Relaxed structures: NbWC2

Films of NbWC2 with (110) faces were cut to different thicknesses. Each has the bulk's composition, and bare surfaces. Indices refer to the conventional cell of the ordered crystal (P4/mmm). On the cubic axes of the simpler crystal in which W and Nb aren't told apart, (110) is of the type {100}. The in-plane lattice was held at the bulk's, and all atoms relaxed.

The (110) surface of NbWC2 (P4/mmm), 4.4 Å film, relaxed in PBEsol (Quantum ESPRESSO):
8
Lattice="4.3805 0 0 0 4.3963 0 0 0 15.1971" pbc="T T F"
C 0 0 6.501
C 2.19 2.198 6.517
Nb 2.19 0 6.552
W 0 2.198 6.638
W 0 0 8.559
Nb 2.19 2.198 8.645
C 2.19 0 8.68
C 0 2.198 8.696

The (110) surface of NbWC2 (P4/mmm), 6.6 Å film, relaxed in PBEsol (Quantum ESPRESSO):
12
Lattice="4.3805 0 0 0 4.3963 0 0 0 17.3942" pbc="T T F"
C 0 0 6.415
C 2.19 2.198 6.415
Nb 2.19 0 6.63
W 0 2.198 6.675
W 0 0 8.697
C 2.19 0 8.697
C 0 2.198 8.697
Nb 2.19 2.198 8.697
W 0 2.198 10.72
Nb 2.19 0 10.764
C 0 0 10.979
C 2.19 2.198 10.979

The (110) surface of NbWC2 (P4/mmm), 8.8 Å film, relaxed in PBEsol (Quantum ESPRESSO):
16
Lattice="4.3805 0 0 0 4.3963 0 0 0 19.5913" pbc="T T F"
C 0 0 6.405
C 2.19 2.198 6.455
Nb 2.19 0 6.586
W 0 2.198 6.666
W 0 0 8.668
C 2.19 0 8.661
C 0 2.198 8.704
Nb 2.19 2.198 8.716
C 0 0 10.887
Nb 2.19 0 10.875
W 0 2.198 10.923
C 2.19 2.198 10.93
W 0 0 12.925
Nb 2.19 2.198 13.006
C 2.19 0 13.136
C 0 2.198 13.187
